Relaxed structures: NbSSe

The S and Se atoms of NbSSe were arranged in different patterns on the sites that they share. All patterns used one cell of 12 atoms with 8 of these sites, and the atoms and the lattice relaxed.

NbSSe (P-6m2), P-6m2 order with 30% unlike pairs, relaxed in PBE+D3(BJ) (GPAW):
{"group": "P-6m2", "cell": {"a": 3.36, "c": 12.177}, "sites": [["Nb", "1a", 0, 0, 0], ["Nb", "1d", "1/3", "2/3", 0.5], ["S", "2g", 0, 0, 0.3735], ["Se", "2h", "1/3", "2/3", 0.1397]]}

NbSSe (P-3m1), P-3m1 order with 15% unlike pairs, relaxed in PBE+D3(BJ) (GPAW):
{"group": "P-3m1", "cell": {"a": 3.361, "c": 24.33}, "sites": [["Nb", "2d", "1/3", "2/3", 0.1202], ["Nb", "2d", "1/3", "2/3", 0.6298], ["S", "2d", "1/3", "2/3", 0.8163], ["S", "2d", "1/3", "2/3", 0.9428], ["Se", "2d", "1/3", "2/3", 0.3005], ["Se", "2d", "1/3", "2/3", 0.4402]]}

NbSSe (P-3m1), P-3m1 order with 10% unlike pairs, relaxed in PBE+D3(BJ) (GPAW) (doubtful):
{"group": "P-3m1", "cell": {"a": 3.367, "c": 12.143}, "sites": [["Nb", "2d", "1/3", "2/3", 0.7361], ["S", "2d", "1/3", "2/3", 0.3871], ["Se", "2d", "1/3", "2/3", 0.1214]]}

NbSSe (P-6m2), P-6m2 order with 5% unlike pairs, relaxed in PBE+D3(BJ) (GPAW):
{"group": "P-6m2", "cell": {"a": 3.363, "c": 24.335}, "sites": [["Nb", "1c", "1/3", "2/3", 0], ["Nb", "1d", "1/3", "2/3", 0.5], ["Nb", "2g", 0, 0, 0.239], ["S", "2g", 0, 0, 0.0632], ["S", "2h", "1/3", "2/3", 0.1773], ["Se", "2g", 0, 0, 0.4302], ["Se", "2h", "1/3", "2/3", 0.3101]]}
